Sr2ScAsO6 (P4/mmm)

Sr2ScAsO6 was built from Sr2ScVO6 (P4/mmm; itself made from SrTiO3 by substitution) by replacing V by As.

How was it computed?
PBEsol: plane-wave DFT (VASP), gave the structure
PET-OMAD-S: machine-learned potential, relaxed for itself

Computing times, on virtual CPUs of a shared server
Method | k-points | One run
PBEsol (VASP) | 9×9×4 | 3.5 min on 1 CPU
PET-OMAD-S | n/a | under 1 s on 1 CPU
One run is the wall time to compute the 10-atom cell from scratch, at fixed geometry with those k-points, plus any analysis of its bands, orbitals and charges, which differs between methods.

A machine-learned potential finds that this structure, once disturbed, distorts and gains at least 118 meV per atom.

Where are the atoms?
{"space_group": "P4/mmm (No. 123)", "abc_angstrom": [3.976, 3.976, 7.742], "angles": [90, 90, 90], "sites": [["O", "2f", 0, 0.5, 0], ["O", "2h", 0.5, 0.5, 0.2753], ["O", "2e", 0, 0.5, 0.5], ["Sc", "1c", 0.5, 0.5, 0], ["As", "1d", 0.5, 0.5, 0.5], ["Sr", "2g", 0, 0, 0.2392]]}

Sc has 6 O at 1.99 to 2.13 Å; As has 6 O at 1.74 to 1.99 Å.

What is known of its stability?
At 0 K, PET-OMAD-S finds it unstable, with imaginary vibration at the zone centre (down to 213i cm⁻¹).

What does the calculation predict?
Property | Method and value
Formation energy (eV/atom) | PBEsol gives −2.599
Volume per atom (Å³) | PBEsol gives 12.24, PET-OMAD-S gives 12.29
Bulk modulus (GPa) | PET-OMAD-S gives 143

It has no band gap in PBEsol.